Relaxed structures: Ti2ZnN

In Ti2ZnN, a fraction x of the Ti atoms was replaced by Zr. Every composition used one cell of 8 atoms with 4 of these sites, and the atoms and the lattice relaxed.

Ti2ZnN (C2/m), relaxed in r2SCAN (our DFT code):
{"group": "C2/m", "cell": {"a": 5.184, "b": 2.996, "c": 6.876, "beta": 104.63}, "sites": [["N", "2d", 0, 0.5, 0.5], ["Ti", "4i", 0.2243, 0, 0.6712], ["Zn", "2a", 0, 0, 0]]}

Ti2ZnN (C2/m), relaxed in PBEsol (our DFT code):
{"group": "C2/m", "cell": {"a": 5.15, "b": 2.977, "c": 6.838, "beta": 104.64}, "sites": [["N", "2d", 0, 0.5, 0.5], ["Ti", "4i", 0.2242, 0, 0.6705], ["Zn", "2a", 0, 0, 0]]}

Ti2ZnN (C2/m), relaxed in optPBE-vdW (VASP):
{"group": "C2/m", "cell": {"a": 5.232, "b": 3.025, "c": 6.929, "beta": 104.7}, "sites": [["N", "2d", 0, 0.5, 0.5], ["Ti", "4i", 0.2243, 0, 0.6706], ["Zn", "2a", 0, 0, 0]]}

Ti2ZnN (C2/m), relaxed in r2SCAN+rVV10 (our DFT code):
{"group": "C2/m", "cell": {"a": 5.168, "b": 2.988, "c": 6.857, "beta": 104.64}, "sites": [["N", "2d", 0, 0.5, 0.5], ["Ti", "4i", 0.2246, 0, 0.672], ["Zn", "2a", 0, 0, 0]]}

Ti2ZnN (C2/m), relaxed in HISS (our DFT code):
{"group": "C2/m", "cell": {"a": 5.156, "b": 2.979, "c": 6.863, "beta": 104.5}, "sites": [["N", "2d", 0, 0.5, 0.5], ["Ti", "4i", 0.2228, 0, 0.668], ["Zn", "2a", 0, 0, 0]]}

Ti2ZnN (C2/m), relaxed in HSE06 (our DFT code):
{"group": "C2/m", "cell": {"a": 5.181, "b": 2.995, "c": 6.886, "beta": 104.56}, "sites": [["N", "2d", 0, 0.5, 0.5], ["Ti", "4i", 0.2227, 0, 0.6672], ["Zn", "2a", 0, 0, 0]]}

ZrTi3Zn2N2 (Pm), relaxed in PBEsol (our DFT code):
{"group": "Pm", "cell": {"a": 5.261, "b": 3.07, "c": 6.912, "beta": 105.77}, "sites": [["N", "1a", 0.5026, 0, 0.5111], ["N", "1b", 0.0049, 0.5, 0.5069], ["Ti", "1a", 0.2225, 0, 0.6646], ["Ti", "1b", 0.2818, 0.5, 0.3443], ["Ti", "1b", 0.7328, 0.5, 0.6797], ["Zn", "1a", 0.0404, 0, 0.0025], ["Zn", "1b", 0.4546, 0.5, 0.9845], ["Zr", "1a", 0.7605, 0, 0.3064]]}

ZrTi3Zn2N2 (Pm), relaxed in optPBE-vdW (VASP):
{"group": "Pm", "cell": {"a": 5.35, "b": 3.109, "c": 7.006, "beta": 105.32}, "sites": [["N", "1a", 0.5015, 0, 0.5106], ["N", "1b", 0.0055, 0.5, 0.5077], ["Ti", "1a", 0.2214, 0, 0.665], ["Ti", "1b", 0.2828, 0.5, 0.3434], ["Ti", "1b", 0.7302, 0.5, 0.6791], ["Zn", "1a", 0.0342, 0, 0.0011], ["Zn", "1b", 0.4616, 0.5, 0.985], ["Zr", "1a", 0.7628, 0, 0.308]]}

ZrTi3Zn2N2 (Pm), relaxed in r2SCAN+rVV10 (our DFT code):
{"group": "Pm", "cell": {"a": 5.294, "b": 3.078, "c": 6.913, "beta": 105.47}, "sites": [["N", "1a", 0.5029, 0, 0.5115], ["N", "1b", 0.0046, 0.5, 0.5067], ["Ti", "1a", 0.221, 0, 0.6652], ["Ti", "1b", 0.2832, 0.5, 0.3434], ["Ti", "1b", 0.7326, 0.5, 0.6828], ["Zn", "1a", 0.0434, 0, 0.003], ["Zn", "1b", 0.4518, 0.5, 0.9843], ["Zr", "1a", 0.7605, 0, 0.3032]]}

ZrTiZnN (P2/m), relaxed in PBEsol (our DFT code):
{"group": "P2/m", "cell": {"a": 5.364, "b": 3.141, "c": 7.079, "beta": 105.72}, "sites": [["N", "1f", 0, 0.5, 0.5], ["N", "1g", 0.5, 0, 0.5], ["Ti", "2n", 0.2769, 0.5, 0.3365], ["Zn", "1a", 0, 0, 0], ["Zn", "1e", 0.5, 0.5, 0], ["Zr", "2m", 0.2344, 0, 0.6835]]}

ZrTiZnN (P2/m), relaxed in optPBE-vdW (VASP):
{"group": "P2/m", "cell": {"a": 5.455, "b": 3.185, "c": 7.164, "beta": 105.46}, "sites": [["N", "1f", 0, 0.5, 0.5], ["N", "1g", 0.5, 0, 0.5], ["Ti", "2n", 0.2782, 0.5, 0.3357], ["Zn", "1a", 0, 0, 0], ["Zn", "1e", 0.5, 0.5, 0], ["Zr", "2m", 0.2334, 0, 0.683]]}

ZrTiZnN (P2/m), relaxed in r2SCAN+rVV10 (our DFT code):
{"group": "P2/m", "cell": {"a": 5.401, "b": 3.151, "c": 7.082, "beta": 105.36}, "sites": [["N", "1f", 0, 0.5, 0.5], ["N", "1g", 0.5, 0, 0.5], ["Ti", "2n", 0.2779, 0.5, 0.3343], ["Zn", "1a", 0, 0, 0], ["Zn", "1e", 0.5, 0.5, 0], ["Zr", "2m", 0.2335, 0, 0.6848]]}

ZrTiZnN (P2/m), relaxed in HISS (our DFT code):
{"group": "P2/m", "cell": {"a": 5.388, "b": 3.141, "c": 7.127, "beta": 105.11}, "sites": [["N", "1f", 0, 0.5, 0.5], ["N", "1g", 0.5, 0, 0.5], ["Ti", "2n", 0.2801, 0.5, 0.3393], ["Zn", "1a", 0, 0, 0], ["Zn", "1e", 0.5, 0.5, 0], ["Zr", "2m", 0.2313, 0, 0.681]]}

ZrTiZnN (P2/m), relaxed in HSE06 (our DFT code):
{"group": "P2/m", "cell": {"a": 5.405, "b": 3.152, "c": 7.148, "beta": 105.19}, "sites": [["N", "1f", 0, 0.5, 0.5], ["N", "1g", 0.5, 0, 0.5], ["Ti", "2n", 0.2802, 0.5, 0.3402], ["Zn", "1a", 0, 0, 0], ["Zn", "1e", 0.5, 0.5, 0], ["Zr", "2m", 0.2313, 0, 0.6803]]}

Zr3TiZn2N2 (Pm), relaxed in PBEsol (our DFT code):
{"group": "Pm", "cell": {"a": 5.473, "b": 3.227, "c": 7.054, "beta": 107.2}, "sites": [["N", "1a", 0.499, 0, 0.5063], ["N", "1b", 0.0037, 0.5, 0.5129], ["Ti", "1b", 0.7212, 0.5, 0.6594], ["Zn", "1a", 0.944, 0, 0.9823], ["Zn", "1b", 0.5614, 0.5, 0], ["Zr", "1a", 0.2434, 0, 0.699], ["Zr", "1a", 0.7693, 0, 0.3311], ["Zr", "1b", 0.258, 0.5, 0.3089]]}

Zr3TiZn2N2 (Pm), relaxed in optPBE-vdW (VASP):
{"group": "Pm", "cell": {"a": 5.564, "b": 3.258, "c": 7.154, "beta": 106.39}, "sites": [["N", "1a", 0.5015, 0, 0.5075], ["N", "1b", 0.0025, 0.5, 0.5116], ["Ti", "1b", 0.7194, 0.5, 0.6604], ["Zn", "1a", 0.9522, 0, 0.9839], ["Zn", "1b", 0.5485, 0.5, 0.9998], ["Zr", "1a", 0.2409, 0, 0.6967], ["Zr", "1a", 0.7722, 0, 0.3304], ["Zr", "1b", 0.2626, 0.5, 0.3097]]}

Zr3TiZn2N2 (Pm), relaxed in r2SCAN+rVV10 (our DFT code):
{"group": "Pm", "cell": {"a": 5.507, "b": 3.241, "c": 7.061, "beta": 107.16}, "sites": [["N", "1a", 0.4984, 0, 0.5063], ["N", "1b", 0.0044, 0.5, 0.5137], ["Ti", "1b", 0.7203, 0.5, 0.6599], ["Zn", "1a", 0.9403, 0, 0.9812], ["Zn", "1b", 0.5652, 0.5, 0.0006], ["Zr", "1a", 0.2452, 0, 0.7029], ["Zr", "1a", 0.7698, 0, 0.3309], ["Zr", "1b", 0.2564, 0.5, 0.3045]]}

Zr2ZnN (C2/m), relaxed in r2SCAN (our DFT code):
{"group": "C2/m", "cell": {"a": 5.675, "b": 3.277, "c": 7.166, "beta": 105.29}, "sites": [["N", "2d", 0, 0.5, 0.5], ["Zn", "2a", 0, 0, 0], ["Zr", "4i", 0.2272, 0, 0.6814]]}

Zr2ZnN (C2/m), relaxed in PBEsol (our DFT code):
{"group": "C2/m", "cell": {"a": 5.633, "b": 3.251, "c": 7.113, "beta": 105.26}, "sites": [["N", "2d", 0, 0.5, 0.5], ["Zn", "2a", 0, 0, 0], ["Zr", "4i", 0.2266, 0, 0.6803]]}

Zr2ZnN (C2/m), relaxed in optPBE-vdW (VASP):
{"group": "C2/m", "cell": {"a": 5.709, "b": 3.296, "c": 7.219, "beta": 105.25}, "sites": [["N", "2d", 0, 0.5, 0.5], ["Zn", "2a", 0, 0, 0], ["Zr", "4i", 0.2267, 0, 0.6805]]}

Zr2ZnN (C2/m), relaxed in r2SCAN+rVV10 (our DFT code):
{"group": "C2/m", "cell": {"a": 5.661, "b": 3.269, "c": 7.139, "beta": 105.3}, "sites": [["N", "2d", 0, 0.5, 0.5], ["Zn", "2a", 0, 0, 0], ["Zr", "4i", 0.2274, 0, 0.6822]]}

Zr2ZnN (C2/m), relaxed in HSE06 (our DFT code):
{"group": "C2/m", "cell": {"a": 5.655, "b": 3.269, "c": 7.234, "beta": 105.15}, "sites": [["N", "2d", 0, 0.5, 0.5], ["Zn", "2a", 0, 0, 0], ["Zr", "4i", 0.2258, 0, 0.6767]]}
